Relaxed structures: Sr5PbTe6

In Sr5PbTe6, every Te atom was replaced by S or Se. Each began in the structure of Sr5PbTe6, and the atoms and the lattice relaxed within its symmetry.

Sr5PbTe6 (P-31m), relaxed in GAM (VASP):
{"group": "P-31m", "cell": {"a": 8.244, "c": 8.201}, "sites": [["Pb", "1a", 0, 0, 0], ["Sr", "1b", 0, 0, 0.5], ["Sr", "2c", "1/3", "2/3", 0], ["Sr", "2d", "1/3", "2/3", 0.5], ["Te", "6k", 0, 0.3346, 0.7499]]}

Sr5PbTe6 (P-31m), relaxed in MS2 (VASP):
{"group": "P-31m", "cell": {"a": 8.034, "c": 8.036}, "sites": [["Pb", "1a", 0, 0, 0], ["Sr", "1b", 0, 0, 0.5], ["Sr", "2c", "1/3", "2/3", 0], ["Sr", "2d", "1/3", "2/3", 0.5], ["Te", "6k", 0, 0.3309, 0.7522]]}

Sr5PbTe6 (P-31m), relaxed in r2SCAN0 (VASP):
{"group": "P-31m", "cell": {"a": 8.035, "c": 8.037}, "sites": [["Pb", "1a", 0, 0, 0], ["Sr", "1b", 0, 0, 0.5], ["Sr", "2c", "1/3", "2/3", 0], ["Sr", "2d", "1/3", "2/3", 0.5], ["Te", "6k", 0, 0.3317, 0.7518]]}

Sr5PbTe6 (P-31m), relaxed in LDA (SIESTA):
{"group": "P-31m", "cell": {"a": 7.867, "c": 7.88}, "sites": [["Pb", "1a", 0, 0, 0], ["Sr", "1b", 0, 0, 0.5], ["Sr", "2c", "1/3", "2/3", 0], ["Sr", "2d", "1/3", "2/3", 0.5], ["Te", "6k", 0, 0.3332, 0.7509]]}

Sr5PbS6 (P-31m), relaxed in PBEsol (VASP):
{"group": "P-31m", "cell": {"a": 7.167, "c": 7.25}, "sites": [["Pb", "1a", 0, 0, 0], ["S", "6k", 0, 0.3351, 0.7494], ["Sr", "1b", 0, 0, 0.5], ["Sr", "2c", "1/3", "2/3", 0], ["Sr", "2d", "1/3", "2/3", 0.5]]}

Sr5PbS6 (P-31m), relaxed in GAM (VASP):
{"group": "P-31m", "cell": {"a": 7.334, "c": 7.393}, "sites": [["Pb", "1a", 0, 0, 0], ["S", "6k", 0, 0.337, 0.7481], ["Sr", "1b", 0, 0, 0.5], ["Sr", "2c", "1/3", "2/3", 0], ["Sr", "2d", "1/3", "2/3", 0.5]]}

Sr5PbS6 (P-31m), relaxed in r2SCAN0 (VASP):
{"group": "P-31m", "cell": {"a": 7.232, "c": 7.304}, "sites": [["Pb", "1a", 0, 0, 0], ["S", "6k", 0, 0.3345, 0.7497], ["Sr", "1b", 0, 0, 0.5], ["Sr", "2c", "1/3", "2/3", 0], ["Sr", "2d", "1/3", "2/3", 0.5]]}

Sr5PbS6 (P-31m), relaxed in HSE06 (VASP):
{"group": "P-31m", "cell": {"a": 7.243, "c": 7.315}, "sites": [["Pb", "1a", 0, 0, 0], ["S", "6k", 0, 0.3347, 0.7496], ["Sr", "1b", 0, 0, 0.5], ["Sr", "2c", "1/3", "2/3", 0], ["Sr", "2d", "1/3", "2/3", 0.5]]}

Sr5PbS6 (P-31m), relaxed in LDA (SIESTA):
{"group": "P-31m", "cell": {"a": 7.108, "c": 7.207}, "sites": [["Pb", "1a", 0, 0, 0], ["S", "6k", 0, 0.336, 0.7489], ["Sr", "1b", 0, 0, 0.5], ["Sr", "2c", "1/3", "2/3", 0], ["Sr", "2d", "1/3", "2/3", 0.5]]}

Sr5PbSe6 (P-31m), relaxed in PBEsol (VASP):
{"group": "P-31m", "cell": {"a": 7.446, "c": 7.513}, "sites": [["Pb", "1a", 0, 0, 0], ["Se", "6k", 0, 0.3342, 0.7501], ["Sr", "1b", 0, 0, 0.5], ["Sr", "2c", "1/3", "2/3", 0], ["Sr", "2d", "1/3", "2/3", 0.5]]}

Sr5PbSe6 (P-31m), relaxed in GAM (VASP):
{"group": "P-31m", "cell": {"a": 7.69, "c": 7.721}, "sites": [["Pb", "1a", 0, 0, 0], ["Se", "6k", 0, 0.3363, 0.7487], ["Sr", "1b", 0, 0, 0.5], ["Sr", "2c", "1/3", "2/3", 0], ["Sr", "2d", "1/3", "2/3", 0.5]]}

Sr5PbSe6 (P-31m), relaxed in MS2 (VASP):
{"group": "P-31m", "cell": {"a": 7.518, "c": 7.578}, "sites": [["Pb", "1a", 0, 0, 0], ["Se", "6k", 0, 0.3337, 0.7503], ["Sr", "1b", 0, 0, 0.5], ["Sr", "2c", "1/3", "2/3", 0], ["Sr", "2d", "1/3", "2/3", 0.5]]}

Sr5PbSe6 (P-31m), relaxed in r2SCAN0 (VASP):
{"group": "P-31m", "cell": {"a": 7.51, "c": 7.566}, "sites": [["Pb", "1a", 0, 0, 0], ["Se", "6k", 0, 0.3337, 0.7503], ["Sr", "1b", 0, 0, 0.5], ["Sr", "2c", "1/3", "2/3", 0], ["Sr", "2d", "1/3", "2/3", 0.5]]}

Sr5PbSe6 (P-31m), relaxed in HSE06 (VASP):
{"group": "P-31m", "cell": {"a": 7.528, "c": 7.583}, "sites": [["Pb", "1a", 0, 0, 0], ["Se", "6k", 0, 0.3338, 0.7503], ["Sr", "1b", 0, 0, 0.5], ["Sr", "2c", "1/3", "2/3", 0], ["Sr", "2d", "1/3", "2/3", 0.5]]}

Sr5PbSe6 (P-31m), relaxed in LDA (SIESTA):
{"group": "P-31m", "cell": {"a": 7.378, "c": 7.46}, "sites": [["Pb", "1a", 0, 0, 0], ["Se", "6k", 0, 0.3353, 0.7494], ["Sr", "1b", 0, 0, 0.5], ["Sr", "2c", "1/3", "2/3", 0], ["Sr", "2d", "1/3", "2/3", 0.5]]}

Sr5PbSe6 (P-31m), held on the lattice of Sr5PbTe6, relaxed in r2SCAN (VASP):
{"group": "P-31m", "cell": {"a": 8.064, "c": 8.056}, "sites": [["Pb", "1a", 0, 0, 0], ["Se", "6k", 0, 0.3342, 0.7501], ["Sr", "1b", 0, 0, 0.5], ["Sr", "2c", "1/3", "2/3", 0], ["Sr", "2d", "1/3", "2/3", 0.5]]}

Sr5PbSe6 (P-31m), held on the lattice of Sr5PbTe6, relaxed in PBEsol (VASP):
{"group": "P-31m", "cell": {"a": 7.945, "c": 7.962}, "sites": [["Pb", "1a", 0, 0, 0], ["Se", "6k", 0, 0.3338, 0.7504], ["Sr", "1b", 0, 0, 0.5], ["Sr", "2c", "1/3", "2/3", 0], ["Sr", "2d", "1/3", "2/3", 0.5]]}

Sr5PbSe6 (P-31m), held on the lattice of Sr5PbTe6, relaxed in GAM (VASP):
{"group": "P-31m", "cell": {"a": 8.244, "c": 8.201}, "sites": [["Pb", "1a", 0, 0, 0], ["Se", "6k", 0, 0.337, 0.7484], ["Sr", "1b", 0, 0, 0.5], ["Sr", "2c", "1/3", "2/3", 0], ["Sr", "2d", "1/3", "2/3", 0.5]]}

Sr5PbSe6 (P-31m), held on the lattice of Sr5PbTe6, relaxed in r2SCAN0 (VASP):
{"group": "P-31m", "cell": {"a": 8.035, "c": 8.037}, "sites": [["Pb", "1a", 0, 0, 0], ["Se", "6k", 0, 0.3333, 0.7506], ["Sr", "1b", 0, 0, 0.5], ["Sr", "2c", "1/3", "2/3", 0], ["Sr", "2d", "1/3", "2/3", 0.5]]}

Sr5PbSe6 (P-31m), held on the lattice of Sr5PbTe6, relaxed in HSE06 (VASP):
{"group": "P-31m", "cell": {"a": 8.046, "c": 8.045}, "sites": [["Pb", "1a", 0, 0, 0], ["Se", "6k", 0, 0.3336, 0.7504], ["Sr", "1b", 0, 0, 0.5], ["Sr", "2c", "1/3", "2/3", 0], ["Sr", "2d", "1/3", "2/3", 0.5]]}

Sr5PbSe6 (P-31m), held on the lattice of Sr5PbTe6, relaxed in LDA (SIESTA):
{"group": "P-31m", "cell": {"a": 7.867, "c": 7.88}, "sites": [["Pb", "1a", 0, 0, 0], ["Se", "6k", 0, 0.335, 0.7496], ["Sr", "1b", 0, 0, 0.5], ["Sr", "2c", "1/3", "2/3", 0], ["Sr", "2d", "1/3", "2/3", 0.5]]}
